Relaxed structures: Y2IrNi3

In Y2IrNi3, one Ir atom in 4 was replaced by Co or Au. All runs used one cell of 24 atoms, in which the atoms and the lattice relaxed.

Co substituting for Ir in Y2IrNi3 (R-3m), 1 in 4, spin-polarized, relaxed in r2SCAN:
{"group": "R-3m", "cell": {"a": 10.097, "c": 12.736}, "sites": [["Co", "3a", 0, 0, 0], ["Ir", "9e", 0, 0.5, 0], ["Ni", "18g", 0, 0.2499, 0.5], ["Ni", "18h", 0.0829, 0.1658, 0.1621], ["Y", "6c", 0, 0, 0.3757], ["Y", "18h", 0.0003, 0.5001, 0.3764]]}

Co substituting for Ir in Y2IrNi3 (R-3m), 1 in 4, spin-polarized, relaxed in PBEsol:
{"group": "R-3m", "cell": {"a": 10.011, "c": 12.634}, "sites": [["Co", "3a", 0, 0, 0], ["Ir", "9e", 0, 0.5, 0], ["Ni", "18g", 0, 0.2503, 0.5], ["Ni", "18h", 0.0824, 0.1648, 0.1633], ["Y", "6c", 0, 0, 0.3753], ["Y", "18h", 0.0019, 0.501, 0.6239]]}

Au substituting for Ir in Y2IrNi3 (R-3m), 1 in 4, relaxed in r2SCAN:
{"group": "R-3m", "cell": {"a": 10.143, "c": 12.878}, "sites": [["Au", "3a", 0, 0, 0], ["Ir", "9e", 0, 0.5, 0], ["Ni", "18g", 0, 0.2504, 0.5], ["Ni", "18h", 0.0841, 0.1682, 0.169], ["Y", "6c", 0, 0, 0.3788], ["Y", "18h", 0.0043, 0.5022, 0.3767]]}

Au substituting for Ir in Y2IrNi3 (R-3m), 1 in 4, relaxed in PBEsol:
{"group": "R-3m", "cell": {"a": 10.081, "c": 12.754}, "sites": [["Au", "3a", 0, 0, 0], ["Ir", "9e", 0, 0.5, 0], ["Ni", "18g", 0, 0.2504, 0.5], ["Ni", "18h", 0.084, 0.168, 0.1689], ["Y", "6c", 0, 0, 0.3784], ["Y", "18h", 0.0041, 0.5021, 0.3764]]}
